Relaxed structures: PbCdSe2

In PbCdSe2, one Pb atom in 12 (site 1 of 2) was replaced by Li, Al or In. All runs used one cell of 48 atoms, in which the atoms and the lattice relaxed.

PbCdSe2 (C2/m), relaxed in r2SCAN:
{"group": "C2/m", "cell": {"a": 7.253, "b": 4.188, "c": 27.555, "beta": 95.02}, "sites": [["Cd", "4i", 0.0641, 0, 0.1926], ["Cd", "4i", 0.186, 0, 0.5577], ["Pb", "4i", 0.0609, 0.5, 0.6822], ["Pb", "4i", 0.1892, 0.5, 0.0677], ["Se", "2a", 0, 0, 0], ["Se", "2d", 0, 0.5, 0.5], ["Se", "4i", 0.1213, 0.5, 0.8636], ["Se", "4i", 0.1284, 0, 0.3862], ["Se", "4i", 0.2495, 0.5, 0.2488]]}

PbCdSe2 (C2/m), relaxed in PBEsol:
{"group": "C2/m", "cell": {"a": 7.181, "b": 4.147, "c": 27.17, "beta": 95.02}, "sites": [["Cd", "4i", 0.0641, 0, 0.1927], ["Cd", "4i", 0.186, 0, 0.5577], ["Pb", "4i", 0.0608, 0.5, 0.682], ["Pb", "4i", 0.1892, 0.5, 0.0678], ["Se", "2a", 0, 0, 0], ["Se", "2d", 0, 0.5, 0.5], ["Se", "4i", 0.1213, 0.5, 0.8633], ["Se", "4i", 0.1284, 0, 0.3864], ["Se", "4i", 0.2494, 0.5, 0.2485]]}

Li substituting for Pb (site 1 of 2) in PbCdSe2 (C2/m), 1 in 12, relaxed in r2SCAN:
48
Lattice="-0.0002 -7.21 -0.0004 -6.2438 3.6049 0.0007 2.0836 -1.203 -27.3874" pbc="T T T"
Se 0.068 -4.768 -27.315
Se -2.147 -1.164 -27.312
Se -4.161 2.325 -27.314
Li -4.163 0 -25.586
Pb -2.079 -3.607 -25.532
Pb 0.003 -0.001 -25.532
Se 0.055 -2.435 -23.71
Se -4.16 -2.346 -23.705
Se -2.13 1.17 -23.705
Cd -4.161 -4.764 -22.257
Cd -0.036 -4.83 -22.257
Cd -2.039 -1.226 -22.258
Se -2.079 -3.604 -20.59
Se -4.164 0.001 -20.596
Se 0 -0.002 -20.59
Pb -4.162 -2.391 -18.757
Pb 0.012 -2.41 -18.755
Pb -2.092 1.195 -18.757
Se -4.161 -4.807 -16.836
Se 0.001 -4.808 -16.836
Se -2.082 -1.201 -16.837
Cd -2.08 -3.606 -15.307
Cd -4.161 -0.001 -15.31
Cd 0.002 -0.001 -15.307
Se -4.163 -2.403 -13.704
Se -0.002 -2.402 -13.705
Se -2.082 1.202 -13.704
Cd 0.002 -4.807 -12.11
Cd -2.078 -1.204 -12.109
Cd -4.161 2.402 -12.109
Se -2.077 -3.606 -10.572
Se -4.161 -0.001 -10.573
Se 0.003 -0.003 -10.572
Pb -4.16 -2.405 -8.664
Pb 0.002 -2.405 -8.661
Pb -2.079 1.2 -8.664
Se 0.002 -4.807 -6.809
Se -2.08 -1.203 -6.807
Se -4.161 2.402 -6.808
Cd -2.072 -3.6 -5.173
Cd -4.171 0.005 -5.172
Cd 0 -0.011 -5.173
Se -2.081 -6.008 -3.722
Se -4.163 -2.404 -3.721
Se 0 -2.403 -3.7
Pb -4.15 -4.799 -1.724
Pb -0.001 -4.821 -1.725
Pb -2.096 -1.193 -1.725

Li substituting for Pb (site 1 of 2) in PbCdSe2 (C2/m), 1 in 12, relaxed in PBEsol:
48
Lattice="-0.001 -7.1361 0.0003 -6.1786 3.5672 -0.0007 2.0574 -1.1878 -27.0139" pbc="T T T"
Se 0.071 -4.712 -26.933
Se -2.137 -1.145 -26.93
Se -4.123 2.294 -26.934
Pb -0.002 -7.134 -25.184
Pb -2.062 -3.568 -25.184
Li -4.121 0 -25.22
Se 0.061 -2.414 -23.39
Se -4.121 -2.308 -23.383
Se -2.122 1.154 -23.383
Cd -2.013 -1.216 -21.951
Cd -0.047 -4.782 -21.949
Cd -4.122 -4.705 -21.95
Se -2.059 -3.566 -20.322
Se -4.123 0.001 -20.336
Se -0.001 -0.002 -20.322
Pb -4.122 -2.363 -18.5
Pb 0.012 -2.386 -18.495
Pb -2.075 1.183 -18.5
Se -4.12 -4.755 -16.604
Se -0.003 -4.759 -16.604
Se -2.063 -1.188 -16.606
Cd -2.061 -3.567 -15.098
Cd -4.122 0.001 -15.105
Cd -0.002 0 -15.098
Se -4.123 -2.377 -13.519
Se -0.005 -2.376 -13.521
Se -2.063 1.191 -13.519
Cd -0.002 -4.757 -11.945
Cd -2.059 -1.19 -11.944
Cd -4.12 2.379 -11.946
Se -2.058 -3.568 -10.432
Se -4.122 0.001 -10.434
Se 0.001 -0.002 -10.432
Pb -4.119 -2.38 -8.552
Pb -2.059 1.189 -8.552
Pb 0 -2.379 -8.547
Se -0.001 -4.758 -6.702
Se -2.063 -1.188 -6.7
Se -4.119 2.379 -6.703
Cd -2.049 -3.562 -5.109
Cd -4.13 0.006 -5.108
Cd 0 -0.013 -5.109
Se -2.06 -5.946 -3.671
Se -4.121 -2.38 -3.672
Se 0 -2.379 -3.647
Pb -0.001 -4.778 -1.706
Pb -4.102 -4.747 -1.706
Pb -2.08 -1.178 -1.707

Al substituting for Pb (site 1 of 2) in PbCdSe2 (C2/m), 1 in 12, relaxed in r2SCAN:
48
Lattice="-0.0269 -7.2664 0.0037 -6.2525 3.6099 -0.0073 2.0604 -1.1896 -27.1599" pbc="T T T"
Se 0.204 -4.681 -26.915
Se -2.363 -1.063 -26.916
Se -4.199 2.133 -26.922
Pb -0.053 -7.247 -25.292
Pb -2.132 -3.628 -25.296
Al -4.208 0.002 -25.311
Se 0.222 -2.555 -23.728
Se -4.219 -2.087 -23.739
Se -2.404 1.057 -23.739
Cd 0.033 -4.788 -21.974
Cd -2.162 -1.179 -22.002
Cd -4.191 2.335 -21.982
Se -0.045 -7.248 -20.66
Se -2.127 -3.634 -20.664
Se -4.19 -0.008 -20.38
Pb -2.127 -6.045 -18.578
Pb -4.21 -2.433 -18.582
Pb -0.039 -2.405 -18.582
Se -0.027 -4.801 -16.756
Se -2.146 -1.188 -16.755
Se -4.21 2.393 -16.763
Cd -0.042 -7.256 -15.161
Cd -2.119 -3.633 -15.165
Cd -4.194 -0.006 -15.158
Se -2.12 -6.044 -13.616
Se -4.207 -2.44 -13.62
Se -0.031 -2.41 -13.593
Cd -4.2 -4.854 -12.023
Cd -0.025 -4.843 -12.019
Cd -2.097 -1.216 -12.029
Se -0.013 -7.254 -10.458
Se -2.106 -3.659 -10.462
Se -4.15 -0.031 -10.473
Pb -4.184 -2.439 -8.608
Pb -0.009 -2.422 -8.613
Pb -2.082 1.203 -8.608
Se -0.02 -4.798 -6.676
Se -2.056 -1.24 -6.678
Se -4.21 2.385 -6.684
Cd -0.025 -7.224 -5.19
Cd -2.138 -3.664 -5.194
Cd -4.143 -0.035 -5.191
Se -2.1 -6.066 -3.626
Se -4.178 -2.446 -3.63
Se 0 -2.427 -3.473
Pb -0.016 -4.825 -1.724
Pb -2.078 -1.228 -1.724
Pb -4.184 2.395 -1.732

Al substituting for Pb (site 1 of 2) in PbCdSe2 (C2/m), 1 in 12, relaxed in PBEsol:
48
Lattice="0.0045 -7.1537 0.0024 -6.2021 3.5808 -0.0048 2.0516 -1.1845 -26.9016" pbc="T T T"
Se 0.222 -4.614 -26.661
Se -2.323 -1.043 -26.652
Se -4.16 2.12 -26.666
Pb -0.016 -7.136 -25.056
Pb -2.09 -3.567 -25.058
Al -4.156 0.016 -25.06
Se 0.224 -2.513 -23.455
Se -4.153 -2.071 -23.473
Se -2.347 1.057 -23.473
Cd 0.02 -4.737 -21.789
Cd -2.097 -1.173 -21.805
Cd -4.154 2.357 -21.794
Se -0.006 -7.137 -20.411
Se -2.084 -3.574 -20.413
Se -4.145 0.009 -20.201
Pb -2.068 -5.954 -18.412
Pb -4.14 -2.38 -18.414
Pb -0.005 -2.381 -18.413
Se 0.018 -4.75 -16.57
Se -2.084 -1.18 -16.565
Se -4.144 2.364 -16.574
Cd -2.069 -3.573 -15.04
Cd -4.134 0.003 -15.022
Cd -0.004 0.003 -15.04
Se -2.052 -5.95 -13.484
Se -4.135 -2.397 -13.487
Se -0.003 -2.382 -13.47
Cd -4.132 -4.764 -11.9
Cd 0 -4.769 -11.898
Cd -2.061 -1.194 -11.904
Se 0.002 -7.141 -10.387
Se -2.077 -3.58 -10.389
Se -4.122 -0.004 -10.409
Pb -4.134 -2.38 -8.517
Pb 0.005 -2.386 -8.535
Pb -2.07 1.194 -8.517
Se 0.01 -4.737 -6.63
Se -2.038 -1.207 -6.641
Se -4.159 2.365 -6.635
Cd 0 -7.138 -5.129
Cd -2.08 -3.579 -5.131
Cd -4.121 -0.005 -5.131
Se -4.141 -2.377 -3.607
Se -2.076 1.199 -3.607
Se -0.02 -2.372 -3.477
Pb 0.002 -4.765 -1.712
Pb -2.094 -1.175 -1.725
Pb -4.139 2.386 -1.717

In substituting for Pb (site 1 of 2) in PbCdSe2 (C2/m), 1 in 12, relaxed in r2SCAN:
48
Lattice="-0.0009 -7.2394 0.0004 -6.2682 3.6189 -0.0008 2.0868 -1.2048 -27.3791" pbc="T T T"
Se 0.076 -4.781 -27.307
Se -2.174 -1.158 -27.302
Se -4.179 2.324 -27.308
Pb -2.091 -3.618 -25.536
In -4.179 0 -25.481
Pb -0.002 0 -25.536
Se 0.065 -2.451 -23.72
Se -4.185 -2.346 -23.707
Se -2.151 1.177 -23.707
Cd -2.084 -1.21 -22.151
Cd -4.18 -4.812 -22.147
Cd -0.014 -4.834 -22.147
Se -2.089 -3.615 -20.63
Se -4.182 0.001 -20.574
Se -0.004 -0.003 -20.63
Pb -4.181 -2.406 -18.707
Pb 0.003 -2.415 -18.709
Pb -2.097 1.204 -18.707
Se 0.004 -4.821 -16.828
Se -2.1 -1.201 -16.831
Se -4.181 2.406 -16.829
Cd -0.003 -7.237 -15.285
Cd -2.093 -3.62 -15.285
Cd -4.18 0 -15.283
Se -2.089 -6.03 -13.701
Se -4.181 -2.416 -13.702
Se -0.008 -2.409 -13.696
Cd -4.18 -4.825 -12.113
Cd -0.002 -4.826 -12.113
Cd -2.09 -1.207 -12.113
Se -0.001 -7.233 -10.566
Se -2.096 -3.623 -10.566
Se -4.173 -0.004 -10.574
Pb -4.18 -2.413 -8.689
Pb -0.001 -2.413 -8.69
Pb -2.09 1.207 -8.689
Se -0.003 -4.814 -6.787
Se -2.079 -1.213 -6.79
Se -4.191 2.409 -6.787
Cd -2.091 -3.619 -5.246
Cd -4.18 0 -5.248
Cd -0.001 0 -5.246
Se -4.178 -2.413 -3.717
Se -0.003 -2.411 -3.655
Se -2.089 1.205 -3.717
Pb -4.166 -4.822 -1.805
Pb 0.002 -4.84 -1.805
Pb -2.105 -1.198 -1.813

In substituting for Pb (site 1 of 2) in PbCdSe2 (C2/m), 1 in 12, relaxed in PBEsol:
48
Lattice="-0.0011 -7.1671 0.0008 -6.2052 3.5826 -0.0016 2.0632 -1.1912 -27.0081" pbc="T T T"
Se 0.073 -4.733 -26.938
Se -2.156 -1.144 -26.933
Se -4.139 2.302 -26.94
Pb -2.072 -3.581 -25.188
Pb -0.004 0.001 -25.188
In -4.139 0.001 -25.133
Se 0.062 -2.425 -23.391
Se -4.146 -2.323 -23.376
Se -2.131 1.168 -23.376
Cd -4.139 -4.761 -21.842
Cd -0.017 -4.786 -21.841
Cd -2.065 -1.197 -21.847
Se -2.068 -3.577 -20.353
Se -0.006 -0.004 -20.353
Se -4.143 0.003 -20.307
Pb -4.141 -2.383 -18.449
Pb -0.001 -2.389 -18.45
Pb -2.076 1.194 -18.449
Se 0.001 -4.773 -16.592
Se -2.082 -1.187 -16.597
Se -4.14 2.384 -16.594
Cd -0.004 -7.164 -15.077
Cd -2.073 -3.583 -15.078
Cd -4.14 0.001 -15.074
Se -2.068 -5.97 -13.514
Se -4.139 -2.392 -13.515
Se -0.009 -2.384 -13.511
Cd -4.14 -4.777 -11.951
Cd -2.07 -1.194 -11.951
Cd -0.004 -4.777 -11.95
Se -0.002 -7.16 -10.429
Se -2.076 -3.586 -10.43
Se -4.133 -0.003 -10.438
Pb -4.139 -2.389 -8.575
Pb -0.002 -2.388 -8.58
Pb -2.07 1.195 -8.575
Se -0.005 -4.768 -6.687
Se -2.062 -1.199 -6.692
Se -4.148 2.387 -6.689
Cd -2.067 -3.581 -5.179
Cd -4.142 0.002 -5.183
Cd -0.001 -0.003 -5.179
Se -4.136 -2.388 -3.675
Se -2.069 1.192 -3.675
Se -0.004 -2.387 -3.617
Pb -4.118 -4.77 -1.786
Pb 0.002 -4.8 -1.786
Pb -2.091 -1.182 -1.793
